Relaxed structures: Sr2IrZn7

One point defect at a time was put into Sr2IrZn7: Zn vacancy (site 3 of 5); Sr vacancy. The perfect cell has 30 atoms. Its lattice was held, and the atoms relaxed.

Sr2IrZn7 (P-4m2), relaxed in r2SCAN:
{"group": "P-4m2", "cell": {"a": 4.164, "c": 11.209}, "sites": [["Ir", "1a", 0, 0, 0], ["Sr", "2g", 0, 0.5, 0.7543], ["Zn", "1b", 0.5, 0.5, 0], ["Zn", "1c", 0.5, 0.5, 0.5], ["Zn", "1d", 0, 0, 0.5], ["Zn", "2g", 0, 0.5, 0.1284], ["Zn", "2g", 0, 0.5, 0.3654]]}

Sr2IrZn7 (P-4m2), relaxed in PBEsol:
{"group": "P-4m2", "cell": {"a": 4.118, "c": 11.151}, "sites": [["Ir", "1a", 0, 0, 0], ["Sr", "2g", 0, 0.5, 0.7547], ["Zn", "1b", 0.5, 0.5, 0], ["Zn", "1c", 0.5, 0.5, 0.5], ["Zn", "1d", 0, 0, 0.5], ["Zn", "2g", 0, 0.5, 0.1309], ["Zn", "2g", 0, 0.5, 0.3639]]}

Sr2IrZn7 (P-4m2), relaxed in r2SCAN+D3(BJ)+SOC:
{"group": "P-4m2", "cell": {"a": 4.131, "c": 11.129}, "sites": [["Ir", "1a", 0, 0, 0], ["Sr", "2g", 0, 0.5, 0.7534], ["Zn", "1b", 0.5, 0.5, 0], ["Zn", "1c", 0.5, 0.5, 0.5], ["Zn", "1d", 0, 0, 0.5], ["Zn", "2g", 0, 0.5, 0.1303], ["Zn", "2g", 0, 0.5, 0.3653]]}

A neutral Zn vacancy (site 3 of 5) in Sr2IrZn7 (P-4m2), 30-atom cell, relaxed in r2SCAN:
{"group": "C222", "cell": {"a": 5.889, "b": 17.668, "c": 11.209}, "sites": [["Ir", "2a", 0, 0, 0], ["Ir", "4g", 0, 0.347, 0], ["Sr", "4k", 0.25, 0.25, 0.7691], ["Sr", "8l", 0.2451, 0.4146, 0.2528], ["Zn", "2b", 0, 0.5, 0], ["Zn", "2c", 0, 0.5, 0.5], ["Zn", "4g", 0, 0.1517, 0], ["Zn", "4h", 0, 0.1747, 0.5], ["Zn", "4h", 0, 0.3264, 0.5], ["Zn", "4k", 0.25, 0.25, 0.1059], ["Zn", "4k", 0.25, 0.25, 0.3527], ["Zn", "8l", 0.2471, 0.086, 0.6251], ["Zn", "8l", 0.2476, 0.0775, 0.8604]]}

A neutral Zn vacancy (site 3 of 5) in Sr2IrZn7 (P-4m2), 30-atom cell, relaxed in PBEsol:
{"group": "C222", "cell": {"a": 5.824, "b": 17.473, "c": 11.151}, "sites": [["Ir", "2a", 0, 0, 0], ["Ir", "4g", 0, 0.3467, 0], ["Sr", "4k", 0.25, 0.25, 0.769], ["Sr", "8l", 0.243, 0.4145, 0.2519], ["Zn", "2b", 0, 0.5, 0], ["Zn", "2c", 0, 0.5, 0.5], ["Zn", "4g", 0, 0.1527, 0], ["Zn", "4h", 0, 0.1754, 0.5], ["Zn", "4h", 0, 0.3275, 0.5], ["Zn", "4k", 0.25, 0.25, 0.1094], ["Zn", "4k", 0.25, 0.25, 0.3513], ["Zn", "8l", 0.2417, 0.0848, 0.6253], ["Zn", "8l", 0.2464, 0.0776, 0.8582]]}

A neutral Sr vacancy in Sr2IrZn7 (P-4m2), 30-atom cell, relaxed in r2SCAN:
29
Lattice="4.1644 4.1644 0 -4.1644 8.3287 0 0 0 11.2086" pbc="T T T"
Zn 2.047 2.208 0.021
Zn 2.117 6.121 0.021
Zn -2.082 6.247 0.014
Ir 0 8.329 0.045
Zn -1.964 4.09 1.383
Zn -2.201 8.403 1.383
Zn 2.082 4.164 1.637
Sr -0.007 6.286 2.717
Sr 0.007 10.371 2.717
Zn -1.999 4.113 4.018
Zn -2.166 8.38 4.018
Zn 2.082 4.164 4.14
Zn 0 8.329 5.541
Zn -0.028 4.212 5.627
Zn -2.082 6.247 5.551
Zn 2.047 6.292 5.616
Zn -4.137 8.281 5.627
Zn -2.047 10.366 5.616
Zn 0 2.082 7.058
Zn -0.045 6.309 7.134
Zn 0.045 10.348 7.134
Sr 2.082 4.164 8.418
Sr -2.059 4.165 8.514
Sr -2.105 8.328 8.514
Zn 0 2.082 9.762
Zn 0.012 6.262 9.791
Zn -0.012 10.396 9.791
Ir 0.141 4.176 11.191
Ir 4.023 4.153 11.191

A neutral Sr vacancy in Sr2IrZn7 (P-4m2), 30-atom cell, relaxed in PBEsol:
29
Lattice="4.1184 4.1184 0 -4.1184 8.2369 0 0 0 11.1512" pbc="T T T"
Zn 2.015 2.146 0.015
Zn 2.104 6.091 0.015
Zn -2.059 6.178 0.017
Ir 0 8.237 0.058
Zn -1.945 4.05 1.426
Zn -2.173 8.306 1.426
Zn 2.059 4.118 1.601
Sr -0.008 6.22 2.705
Sr 0.008 10.253 2.705
Zn -1.963 4.057 3.997
Zn -2.156 8.298 3.997
Zn 2.059 4.118 4.071
Zn -2.059 6.178 5.524
Zn 0 8.237 5.509
Zn -0.003 4.155 5.602
Zn 2.038 6.199 5.59
Zn -2.038 10.275 5.59
Zn 0.003 12.319 5.602
Zn 0 2.059 7.063
Zn -0.037 6.239 7.111
Zn 0.037 10.235 7.111
Sr 2.059 4.118 8.396
Sr -2.033 4.123 8.462
Sr -2.085 8.232 8.462
Zn 0 2.059 9.672
Zn 0.013 6.201 9.711
Zn -0.013 10.273 9.711
Ir 0.109 4.131 11.124
Ir 4.009 4.106 11.124

A neutral Sr vacancy in Sr2IrZn7 (P-4m2), 30-atom cell, relaxed in r2SCAN+D3(BJ)+SOC:
29
Lattice="4.1307 4.1307 0 -4.1307 8.2615 0 0 0 11.1294" pbc="T T T"
Zn 2.014 2.147 0.022
Zn 2.117 6.115 0.022
Zn -2.065 6.196 0.021
Ir 0 8.261 0.052
Zn -1.958 4.065 1.421
Zn -2.173 8.327 1.421
Zn 2.065 4.131 1.592
Sr -0.005 6.232 2.716
Sr 0.005 10.291 2.716
Zn -1.974 4.07 4.007
Zn -2.157 8.322 4.007
Zn 2.065 4.131 4.067
Zn -2.065 6.196 5.518
Zn 0 8.261 5.507
Zn -0.001 4.166 5.584
Zn 2.045 6.212 5.571
Zn -2.045 10.31 5.571
Zn 0.001 12.357 5.584
Zn 0 2.065 7.022
Zn -0.035 6.253 7.081
Zn 0.035 10.27 7.081
Sr -2.045 4.134 8.431
Sr 2.065 4.131 8.366
Sr -2.086 8.258 8.431
Zn 0 2.065 9.655
Zn 0.014 6.21 9.708
Zn -0.014 10.313 9.708
Ir 0.105 4.133 11.109
Ir 4.025 4.129 11.109
